Orthorhombic Re2CoSn3 from first principles

This crystal was modelled from Mn2FeSn3 (Cmmm) by replacing Mn by Re, then replacing Fe by Co.

The geometry is from r2SCAN (our DFT code, 500 eV cutoff) under symmetry constraints. Values from the hybrid HSE06 (our DFT code), PBEsol (our DFT code) and the machine-learned potential SevenNet-0 follow a separate relaxation.

Computing times, on virtual CPUs of a shared Intel Xeon server
Method | k-points | One run
r2SCAN (our DFT code) | 8×8×8 | 2.8 min on 1 CPU
PBEsol (our DFT code) | 8×8×8 | 88 s on 1 CPU
r2SCAN-L (VASP) | 8×8×8 | not given
TPSS (VASP) | 8×8×8 | not given
HSE06 (our DFT code) | 7×7×7 | 97 s on 6 CPUs
SevenNet-0 | n/a | under 1 s on 1 CPU
PBEsol+DMFT (w2dynamics) | 8×8×8 | not given
One run is the wall time to compute the 6-atom cell from scratch, at fixed geometry with those k-points, plus any analysis of its bands, orbitals and charges, which differs between methods. DMFT's k-points and times are for primitive cells, which can have fewer atoms, and one run covers its bands and all the iterations of its loop.

The properties listed below are for a state with no moment on Co. HSE06 tends to make a metal's bands too wide and its moments too large, so a GGA is often nearer to measurement. The density of states is a broadened average over interpolated bands, and can be 20% or more from the value at the Fermi level itself.

The crystal is orthorhombic, Cmmm (No. 65), with a = 5.284 Å, b = 9.748 Å, c = 4.473 Å. Its sites are Re 4e (1/4, 1/4, 0); Co 2a (0, 0, 0); Sn 2b (0, 1/2, 0), 4j (0, 0.153, 1/2).

Property | r2SCAN | HSE06 | PBEsol | SevenNet-0
Formation energy (eV/atom) | 0.310 | 0.316 | 0.232 | 0.195
Volume per atom (Å³) | 19.20 | 19.06 | 18.94 | 19.95
Bulk modulus (GPa) | n/a | n/a | 166 | 128
Density of states at E_F (states/eV per atom) | 0.72 | 0.37 | 0.87 | n/a
Shear modulus (GPa) | n/a | n/a | 71 | 20
Debye temperature from elasticity (K) | n/a | n/a | 310 | 169
Highest phonon at Γ (cm⁻¹) | 225 | 226 | 228 | 204

It has no band gap in r2SCAN, and the states at the Fermi level are mainly Co d and Re d. It has none in HSE06 either. Dynamical mean-field theory (PBEsol+DMFT in w2dynamics; U = 7.3 eV and J = 0.88 eV on Co d) describes the paramagnet at 600 K. Such results depend on U and J. The paramagnet is a Fermi liquid. It has a mass enhancement of 1.3 and no large unscreened d moment.

At 0 K, r2SCAN finds it unstable, with imaginary vibration at the zone centre (down to 105i cm⁻¹). In r2SCAN it is unstable against its elements.